Crystal record: TaV3C4 (P-6m2)

TaV3C4 was derived from TaNb3N4 (P3m1; itself made from NbN by substitution) by replacing N by C, then replacing Nb by V.

Method
PBE: plane-wave DFT (GPAW), gave the structure
MACE-MPA-0: machine-learned potential, relaxed for itself

Computing times, on virtual CPUs of a shared server
Method | k-points | One run
PBE (GPAW) | 11×11×4 | 2.1 min on 2 CPUs
rSCAN (Quantum ESPRESSO) | 11×11×4 | not given
MACE-MPA-0 | n/a | under 1 s on 1 CPU
One run is the wall time to compute the 8-atom cell from scratch, at fixed geometry with those k-points, plus any analysis of its bands, orbitals and charges, which differs between methods.

The density of states is a broadened average over interpolated bands, and can be 20% or more from the value at the Fermi level itself. The formation energy's elemental references include diamond-cubic C.

Structure
The crystal is hexagonal, P-6m2 (No. 187), with a = 3.550 Å, c = 8.370 Å. Its sites are C 2h (1/3, 2/3, 0.242), 1e (2/3, 1/3, 0), 1f (2/3, 1/3, 1/2); V 2i (2/3, 1/3, 0.240), 1c (1/3, 2/3, 0); Ta 1d (1/3, 2/3, 1/2).

Properties
Property | PBE | MACE-MPA-0
Formation energy (eV/atom) | −0.361 | −0.306
Volume per atom (Å³) | 11.42 | 11.43
Bulk modulus (GPa) | n/a | 224
Density of states at E_F (states/eV per atom) | 0.65 | n/a
Highest phonon at Γ (cm⁻¹) | n/a | 638

It has no band gap in PBE, and the states at the Fermi level are mainly V d.

Stability
At 0 K, local-orbital LDA in the program SIESTA finds no imaginary vibration at the zone centre.